Pd4SiGe3 (R3)

This crystal was modelled from CoSi (P213) by replacing 75% of the Si by Ge in an ordered pattern, then replacing Co by Ni, then replacing Ni by Pd.

We optimised the atoms and lattice with plane-wave PBE, keeping the symmetry. For comparison we relaxed it with the machine-learned potential PET-OMat-S.

Computing times, on virtual CPUs of a shared Intel Xeon (Granite Rapids) server
Method | k-points | One run
PBE | 8×8×8 | 2.8 min on 1 CPU
r2SCAN+rVV10 | 8×8×8 | 3.2 min on 1 CPU
PET-OMat-S | n/a | under 1 s on 1 CPU
One run is the wall time to compute the 8-atom cell from scratch, at fixed geometry with those k-points, plus any analysis of its bands, orbitals and charges, which differs between methods.

The density of states is a broadened average over interpolated bands, and can be 20% or more from the value at the Fermi level itself.

The crystal is trigonal (R3). Its primitive cell in POSCAR format:
Pd4SiGe3
1.0
5.0195 -0.0851 0.0851
-0.0851 -0.0851 -5.0195
-0.0851 5.0195 0.0851
Ge Si Pd
3 1 4
Direct
0.1625 0.337 0.346
0.337 0.846 0.6625
0.846 0.1625 0.837
0.6639 0.6639 0.1639
0.8276 0.6542 0.6486
0.6542 0.1486 0.3276
0.3601 0.3601 0.8601
0.1486 0.8276 0.1542

Property | Method and value
Formation energy (eV/atom) | PBE gives −0.351, PET-OMat-S gives −0.363
Volume per atom (Å³) | PBE gives 15.79, PET-OMat-S gives 15.79
Bulk modulus (GPa) | PET-OMat-S gives 120
Density of states at E_F (states/eV per atom) | PBE gives 0.33

It has no band gap in PBE.

At 0 K, PET-OMat-S finds no imaginary vibration in a supercell of 64 atoms.